Relaxed structures: Mg3RhZn8

One point defect at a time was put into Mg3RhZn8: Zn vacancy (site 1 of 4); Zn vacancy (site 2 of 4); Zn vacancy (site 3 of 4). The perfect cell has 36 atoms. Its lattice was held, and the atoms relaxed.

Mg3RhZn8 (Cm), relaxed in r2SCAN:
{"group": "Cm", "cell": {"a": 8.721, "b": 5.035, "c": 8.715, "beta": 109.49}, "sites": [["Mg", "2a", 0.3704, 0.5, 0.6115], ["Mg", "2a", 0.4876, 0, 0.4626], ["Mg", "2a", 0.4998, 0.5, 0.9994], ["Rh", "2a", 0.3698, 0, 0.1094], ["Zn", "2a", 0.1834, 0.5, 0.0499], ["Zn", "2a", 0.1835, 0, 0.5502], ["Zn", "2a", 0.4311, 0.5, 0.2927], ["Zn", "2a", 0.4333, 0, 0.8067], ["Zn", "4b", 0.1808, 0.2497, 0.2926], ["Zn", "4b", 0.1865, 0.2468, 0.8065]]}

Mg3RhZn8 (Cm), relaxed in PBEsol:
{"group": "Cm", "cell": {"a": 8.691, "b": 5.018, "c": 8.681, "beta": 109.49}, "sites": [["Mg", "2a", 0.0002, 0, 0.0008], ["Mg", "2a", 0.0122, 0.5, 0.537], ["Mg", "2a", 0.1295, 0, 0.3883], ["Rh", "2a", 0.1303, 0.5, 0.8907], ["Zn", "2a", 0.0667, 0.5, 0.1932], ["Zn", "2a", 0.0689, 0, 0.7074], ["Zn", "2a", 0.3165, 0.5, 0.4498], ["Zn", "2a", 0.3166, 0, 0.95], ["Zn", "4b", 0.3135, 0.2532, 0.1934], ["Zn", "4b", 0.3192, 0.2503, 0.7075]]}

A neutral Zn vacancy (site 1 of 4) in Mg3RhZn8 (Cm), 36-atom cell, relaxed in r2SCAN:
35
Lattice="2.5177 1.4536 8.2161 0 -8.7215 0 7.553 -4.3607 0" pbc="T T T"
Zn 2.512 -7.255 0.395
Zn 5.044 -2.918 0.395
Rh 7.561 -10.292 0.946
Rh 4.938 -5.749 0.946
Rh 2.608 -1.401 0.902
Zn 7.548 -5.861 2.122
Zn 1.216 -3.615 2.122
Zn 6.327 -7.976 2.153
Zn 5.076 -10.159 2.395
Zn 1.264 -8.038 2.4
Zn 3.811 -7.967 2.395
Zn 2.477 -5.793 2.413
Zn 6.292 -3.68 2.413
Zn 3.742 -3.608 2.4
Mg 2.492 -1.469 3.711
Mg 7.553 -10.154 3.78
Mg 5.053 -5.825 3.78
Zn 5.014 -8.734 4.52
Zn 7.611 -4.436 4.52
Zn 2.482 -4.273 4.52
Mg 2.519 -7.298 5.031
Mg 7.577 -7.254 5.014
Mg 5.01 -2.891 5.031
Zn 6.252 -9.463 6.594
Zn 8.822 -9.4 6.588
Zn 5.002 -7.297 6.594
Zn 6.342 -5.103 6.588
Zn 3.769 -5.036 6.576
Zn 7.594 -2.94 6.576
Zn 3.758 -0.738 6.994
Zn 8.825 -5.098 7.06
Zn 2.515 -2.89 7.06
Mg 7.45 -7.327 8.186
Mg 2.524 -7.15 8.178
Mg 5.141 -2.96 8.178

A neutral Zn vacancy (site 1 of 4) in Mg3RhZn8 (Cm), 36-atom cell, relaxed in PBEsol:
35
Lattice="2.5088 1.4485 8.1832 0 -8.6908 0 7.5264 -4.3454 0" pbc="T T T"
Zn 2.504 -7.228 0.393
Zn 5.027 -2.909 0.393
Rh 2.602 -1.395 0.906
Rh 7.534 -10.261 0.954
Rh 4.916 -5.727 0.954
Zn 6.303 -7.948 2.122
Zn 7.521 -5.841 2.083
Zn 1.211 -3.602 2.083
Zn 5.058 -10.123 2.386
Zn 1.26 -8.013 2.39
Zn 3.797 -7.939 2.386
Zn 2.466 -5.772 2.404
Zn 6.27 -3.669 2.404
Zn 3.726 -3.593 2.39
Mg 2.479 -1.466 3.707
Mg 7.526 -10.116 3.768
Mg 5.038 -5.806 3.768
Zn 4.996 -8.703 4.5
Zn 7.587 -4.426 4.499
Zn 2.469 -4.253 4.499
Mg 2.51 -7.275 5.012
Mg 7.552 -7.228 4.99
Mg 4.99 -2.879 5.012
Zn 3.757 -5.014 6.545
Zn 7.572 -2.93 6.545
Zn 6.229 -9.432 6.565
Zn 8.791 -9.362 6.559
Zn 4.982 -7.271 6.565
Zn 6.322 -5.087 6.559
Zn 3.745 -0.734 6.987
Zn 8.795 -5.08 7.063
Zn 2.507 -2.88 7.063
Mg 7.416 -7.306 8.146
Mg 2.517 -7.114 8.138
Mg 5.133 -2.954 8.138

A neutral Zn vacancy (site 2 of 4) in Mg3RhZn8 (Cm), 36-atom cell, relaxed in r2SCAN:
35
Lattice="2.5177 1.4536 8.2161 0 -8.7215 0 7.553 -4.3607 0" pbc="T T T"
Mg 7.548 -4.364 0.007
Zn 2.533 -7.259 0.408
Zn 7.509 -7.217 0.407
Zn 5.057 -2.971 0.407
Rh 7.553 -10.157 0.883
Rh 2.533 -1.463 0.883
Rh 5.019 -5.824 0.986
Zn 5.058 -10.187 2.384
Zn 1.232 -8.01 2.439
Zn 3.759 -8.013 2.414
Zn 6.285 -7.969 2.411
Zn 2.493 -5.82 2.414
Zn 3.794 -3.655 2.411
Zn 1.26 -3.608 2.384
Zn 7.551 -5.777 2.466
Zn 6.325 -3.654 2.466
Mg 7.55 -10.168 3.792
Mg 5.027 -5.819 3.826
Mg 2.522 -1.459 3.792
Zn 5.037 -8.735 4.524
Zn 2.507 -4.353 4.524
Mg 2.51 -7.273 5.034
Mg 7.556 -7.261 5.037
Mg 5.043 -2.908 5.037
Zn 8.772 -5.062 6.538
Zn 7.555 -2.954 6.538
Zn 6.278 -9.466 6.631
Zn 8.834 -9.463 6.628
Zn 5.065 -7.274 6.613
Zn 3.787 -5.059 6.613
Zn 6.34 -5.061 6.57
Zn 2.494 -2.912 6.631
Zn 3.775 -0.7 6.628
Mg 7.551 -7.256 8.209
Mg 5.044 -2.915 8.209

A neutral Zn vacancy (site 2 of 4) in Mg3RhZn8 (Cm), 36-atom cell, relaxed in PBEsol:
35
Lattice="2.5088 1.4485 8.1832 0 -8.6908 0 7.5264 -4.3454 0" pbc="T T T"
Mg 7.522 -4.348 0.008
Zn 2.524 -7.233 0.407
Zn 7.474 -7.183 0.406
Zn 5.043 -2.972 0.406
Rh 7.526 -10.122 0.88
Rh 2.523 -1.458 0.88
Rh 5.001 -5.804 0.976
Zn 5.039 -10.151 2.369
Zn 1.229 -7.981 2.43
Zn 3.747 -7.985 2.403
Zn 6.263 -7.944 2.4
Zn 2.485 -5.799 2.403
Zn 1.255 -3.596 2.369
Zn 3.778 -3.641 2.4
Zn 7.524 -5.758 2.461
Zn 6.302 -3.641 2.461
Mg 7.524 -10.135 3.782
Mg 5.011 -5.798 3.815
Mg 2.511 -1.453 3.782
Zn 5.02 -8.705 4.505
Zn 2.497 -4.336 4.505
Mg 2.497 -7.249 5.013
Mg 7.53 -7.231 5.016
Mg 5.029 -2.9 5.016
Zn 6.317 -5.044 6.543
Zn 8.744 -5.045 6.502
Zn 7.529 -2.942 6.502
Zn 6.257 -9.43 6.61
Zn 8.803 -9.427 6.605
Zn 5.046 -7.248 6.588
Zn 3.772 -5.042 6.588
Zn 2.489 -2.902 6.61
Zn 3.764 -0.699 6.605
Mg 7.524 -7.231 8.174
Mg 5.026 -2.905 8.174
